Relaxed structures: Fe2Co21B6

One point defect at a time was put into Fe2Co21B6: B vacancy; B interstitial. The perfect cell has 29 atoms. Its lattice was held, and the atoms relaxed.

A neutral B vacancy in Fe2Co21B6 (Fm-3m), 29-atom cell, spin-polarized, relaxed in PBE (Quantum ESPRESSO):
{"group": "I4mm", "cell": {"a": 7.363, "c": 10.413}, "sites": [["B", "2a", 0, 0, 0.7231], ["B", "8c", 0.2245, 0.2245, 0.5011], ["Co", "2a", 0, 0, 0.9997], ["Co", "8c", 0.1646, 0.1646, 0.1727], ["Co", "8c", 0.1696, 0.1696, 0.8308], ["Co", "8d", 0, 0.2353, 0.3784], ["Co", "8d", 0, 0.2384, 0.6181], ["Co", "8d", 0, 0.3379, 0.9992], ["Fe", "4b", 0, 0.5, 0.2499]]}

A neutral B interstitial in Fe2Co21B6 (Fm-3m), 29-atom cell, spin-polarized, relaxed in PBE (Quantum ESPRESSO):
{"group": "Fm-3m", "cell": {"a": 10.413}, "sites": [["B", "4b", 0, 0, 0.5], ["B", "24e", 0, 0, 0.2718], ["Co", "4a", 0, 0, 0], ["Co", "32f", 0.1186, 0.1186, 0.3814], ["Co", "48h", 0, 0.169, 0.169], ["Fe", "8c", 0.25, 0.25, 0.25]]}
